Crystal record: Ti2YN (P63/mmc)

This crystal was built from Ti2InN (P63/mmc) by replacing In by Y.

Method
The geometry is from PBEsol (420 eV cutoff) under symmetry constraints. Values from the machine-learned potential PET-OMat-S follow a separate relaxation.

Computing times, on virtual CPUs of a shared Intel Xeon (Granite Rapids) server
Method | k-points | One run
PBEsol | 14×14×3 | 44 s on 1 CPU
PET-OMat-S | n/a | under 1 s on 1 CPU
One run is the wall time to compute the 8-atom cell from scratch, at fixed geometry with those k-points, plus any analysis of its bands, orbitals and charges, which differs between methods.

The density of states is a broadened average over interpolated bands, and can be 20% or more from the value at the Fermi level itself.

Structure
data_Ti2YN
_symmetry_space_group_name_H-M 'P63/mmc'
_symmetry_Int_Tables_number 194
_cell_length_a 3.065
_cell_length_b 3.065
_cell_length_c 15.731
_cell_angle_alpha 90
_cell_angle_beta 90
_cell_angle_gamma 120
loop_
_atom_site_label
_atom_site_fract_x
_atom_site_fract_y
_atom_site_fract_z
N1 0 0 0
Ti1 0.6667 0.3333 0.0699
Y1 0.3333 0.6667 0.25

Stability
At 0 K, PBEsol finds it unstable, with imaginary vibration at the zone centre (down to 48i cm⁻¹).

Properties
Formation energy (eV/atom): PBEsol gives −0.853, PET-OMat-S gives −0.782
Volume per atom (Å³): PBEsol gives 15.99, PET-OMat-S gives 16.72
Bulk modulus (GPa): PET-OMat-S gives 85
Density of states at E_F (states/eV per atom): PBEsol gives 1.07
Highest phonon at Γ (cm⁻¹): PBEsol gives 568, PET-OMat-S gives 520

It has no band gap in PBEsol, and the states at the Fermi level are mainly Ti d and Y d.